Orthorhombic CsRbCu4As2 from first principles

CsRbCu4As2 was built from CsRbLi4As2 (Pmm2) by replacing Li by Cu.

We optimised the atoms and lattice with plane-wave PBEsol in VASP, keeping the symmetry. We then ran the hybrid HSE06 (VASP) on the result. For comparison we relaxed it with the machine-learned potential MACE-MPA-0.

Computing times, on virtual CPUs of a shared Intel Xeon server
Method | k-points | One run
PBEsol (VASP) | 9×6×6 | not given
r2SCAN (GPAW) | 9×6×6 | 4.6 min on 8 CPUs
HSE06 (VASP) | 8×6×6 | not given
MACE-MPA-0 | n/a | under 1 s on 1 CPU
One run is the wall time to compute the 8-atom cell from scratch, at fixed geometry with those k-points, plus any analysis of its bands, orbitals and charges, which differs between methods. HSE06 (VASP) takes its exact exchange from every second k-point along each axis.

HSE06 tends to make a metal's bands too wide and its moments too large, so a GGA is often nearer to measurement. The density of states is a broadened average over interpolated bands, and can be 20% or more from the value at the Fermi level itself.

Property | Method and value
Formation energy (eV/atom) | PBEsol gives −0.137, MACE-MPA-0 gives −0.158
Volume per atom (Å³) | PBEsol gives 23.41, MACE-MPA-0 gives 24.95
Bulk modulus (GPa) | MACE-MPA-0 gives 36
Density of states at E_F (states/eV per atom) | PBEsol gives 0.14, HSE06 gives 0.06

It has no band gap in PBEsol. It has none in HSE06 either.

At 0 K, MACE-MPA-0 finds no imaginary vibration in a supercell of 64 atoms.

The crystal is orthorhombic (Pmm2). Its primitive cell in POSCAR format:
CsRbCu4As2
1.0
0 0 4.2276
6.69 0 0
0 6.6229 0
Cu As Rb Cs
4 2 1 1
Direct
0 0.1838 0.5456
0 0.8162 0.5456
0.5 0.3176 0.6471
0.5 0.6824 0.6471
0 0.5 0.7405
0.5 0 0.4574
0.5 0.5 0.1864
0 0 0.0095